Cubic ScTaCr4 from first principles

The starting structure is a calculated one from the Alexandria database (agm003204440).

How was it computed?
Structure relaxed by r2SCAN in our DFT code. Also run on that structure: TM (VASP). Relaxed separately: PBEsol (our DFT code) and the machine-learned potential PET-OMat-S.

Computing times, on virtual CPUs of a shared AMD EPYC server
Method | k-points | One run
r2SCAN (our DFT code) | 10×10×10 | 34 s on 1 CPU
r2SCAN (VASP) | 10×10×10 | not given
PBEsol (our DFT code) | 10×10×10 | 21 s on 1 CPU
TM (VASP) | 10×10×10 | not given
r2SCAN+rVV10 (our DFT code) | 10×10×10 | 59 s on 1 CPU
HSE06 (our DFT code) | 10×10×10 | 42 s on 8 CPUs
PET-OMat-S | n/a | under 1 s on 1 CPU
One run is the wall time to compute the 6-atom cell from scratch, at fixed geometry with those k-points, plus any analysis of its bands, orbitals and charges, which differs between methods.

The properties listed below are for a state with no moment on Cr. TM is Tao and Mo's meta-GGA, which comes from an expansion of the density matrix. The density of states is a broadened average over interpolated bands, and can be 20% or more from the value at the Fermi level itself. The k-mesh alone can make changes of about 3% in the density of states, so its trend here is hardly resolved. A review of the runs doubts the formation energy from r2SCAN (our DFT code), r2SCAN+rVV10 (our DFT code) and HSE06 (our DFT code), as the reference from which the result counts may be unsound.

What does the calculation predict?
Property | Method and value
Formation energy (eV/atom) | r2SCAN gives 0.171, PBEsol gives −0.029, PET-OMat-S gives −0.029
Bulk modulus (GPa) | PBEsol gives 212, PET-OMat-S gives 192
Density of states within 0.4 eV of E_F (states/eV per atom) | r2SCAN gives 0.59, PBEsol gives 0.66, TM gives 0.66
Shear modulus (GPa) | PBEsol gives 77, PET-OMat-S gives 65

The hybrid HSE06 in our DFT code disagrees on the formation energy, giving 0.725 eV/atom.

What is known of its stability?
At 0 K, PBEsol finds no imaginary vibration at the zone centre. In r2SCAN it is unstable against its elements.

Where are the atoms?
The crystal is cubic (F-43m). Its primitive cell in extended XYZ format, in Å:
6
Lattice="0 3.4796 3.4796 -3.4796 3.4796 0 -3.4796 0 3.4796" pbc="T T T"
Sc 0 0 0
Cr -2.609 2.609 4.35
Cr -2.609 4.35 2.609
Cr -4.35 2.609 2.609
Cr -4.35 4.35 4.35
Ta -1.74 1.74 1.74